Sc2Zn3Ge (R-3m)

This crystal was derived from Sc2Al3Ge (R-3m) by replacing Al by Zn.

The geometry is from r2SCAN (our DFT code, 500 eV cutoff) under symmetry constraints. Values from the hybrid HSE06 (our DFT code) follow a separate relaxation.

Computing times, on virtual CPUs of a shared AMD EPYC server
Method | k-points | One run
r2SCAN (our DFT code) | 8×8×8 | 34 s on 1 CPU
r2SCAN+SOC (our DFT code) | 8×8×8 | 66 s on 1 CPU
OFR2 (VASP) | 8×8×8 | not given
HISS (our DFT code) | 7×7×7 | 37 s on 4 CPUs
HSE06 (our DFT code) | 7×7×7 | 31 s on 4 CPUs
One run is the wall time to compute the 6-atom cell from scratch, at fixed geometry with those k-points, plus any analysis of its bands, orbitals and charges, which differs between methods.

The plasma energy is the unscreened one, from the bands' slopes on the Fermi surface, which was sampled on a fine grid of its own, and not on the k-mesh. It is not the plasmon's energy, which is shifted by transitions between bands. Among metals that have been measured, Drude fits to optical data mostly come within 10% of such values for simple and noble metals. They are up to about 40% lower for transition metals and their compounds, and lower still for strongly correlated ones. The mean over directions is a root mean square. The resistivity is only the part that phonons cause in a perfect, ordered crystal, by the Boltzmann equation with harmonic phonons and no thermal expansion. In tests, half of 74 compounds measured 1.1 to 2 times r2SCAN's value, or 1.2 to 2.1 times PBEsol's, in part from their defects. A quarter measured more, carbides often several times as much, and a few about a third less than was computed. The mean over directions is the inverse of the mean conductivity, and is near a polycrystal's value. HSE06 tends to make a metal's bands too wide and its moments too large, so a GGA is often nearer to measurement.

Formation energy (eV/atom): r2SCAN gives −0.453, HSE06 gives −0.423
Volume per atom (Å³): r2SCAN gives 16.69, HSE06 gives 17.16
Resistivity from phonons at 300 K (mean over directions), in μΩ cm: r2SCAN gives 26.9
Drude plasma energy (mean over directions), in eV: r2SCAN gives 4.20

It has no band gap in r2SCAN, and the states at the Fermi level are mainly Sc d. It has none in HISS or HSE06 either.

At 0 K, r2SCAN finds no imaginary vibration in a supercell of 48 atoms.

data_Sc2Zn3Ge
_symmetry_space_group_name_H-M 'R-3m'
_symmetry_Int_Tables_number 166
_cell_length_a 5.09
_cell_length_b 5.09
_cell_length_c 13.394
_cell_angle_alpha 90
_cell_angle_beta 90
_cell_angle_gamma 120
loop_
_atom_site_label
_atom_site_fract_x
_atom_site_fract_y
_atom_site_fract_z
Zn1 0 0.5 0.5
Sc1 0 0 0.3769
Ge1 0 0 0